Relaxed structures: IrSi

Films of IrSi with (001) faces were cut to different thicknesses. Each has the bulk's composition, and bare surfaces. The in-plane lattice was held at the bulk's, and all atoms relaxed.

The (001) surface of IrSi (Pnma), 6.3 Å film, relaxed in PBE (VASP):
8
Lattice="5.5721 0 0 0 3.2863 0 0 0 18.5084" pbc="T T F"
Si 4.308 2.465 6.636
Ir 2.753 0.822 7.555
Ir 5.57 0.822 7.795
Si 1.587 2.465 8.901
Si 3.985 0.822 9.607
Ir 0.002 2.465 10.713
Ir 2.819 2.465 10.954
Si 1.264 0.822 11.873

The (001) surface of IrSi (Pnma), 9.5 Å film, relaxed in PBE (VASP):
12
Lattice="5.5721 0 0 0 3.2863 0 0 0 21.6624" pbc="T T F"
Si 4.419 2.465 6.699
Ir 2.806 0.822 7.485
Ir 0.061 0.822 7.943
Si 1.747 2.465 8.855
Si 3.869 0.822 9.637
Ir 0.027 2.465 10.589
Ir 2.813 2.465 11.073
Si 1.083 0.822 12.026
Si 4.533 2.465 12.808
Ir 2.847 0.822 13.719
Ir 0.02 0.822 14.178
Si 1.633 2.465 14.963

The (001) surface of IrSi (Pnma), 12.6 Å film, relaxed in PBE (VASP):
16
Lattice="5.5721 0 0 0 3.2863 0 0 0 24.8163" pbc="T T F"
Si 4.369 2.465 6.71
Ir 2.771 0.822 7.492
Ir 0.036 0.822 7.943
Si 1.729 2.465 8.882
Si 3.826 0.822 9.651
Ir 5.55 2.465 10.565
Ir 2.778 2.465 11.103
Si 1.03 0.822 11.994
Si 4.542 2.465 12.822
Ir 2.794 0.822 13.714
Ir 0.022 0.822 14.252
Si 1.746 2.465 15.165
Si 3.843 0.822 15.934
Ir 5.536 2.465 16.873
Ir 2.801 2.465 17.325
Si 1.203 0.822 18.106
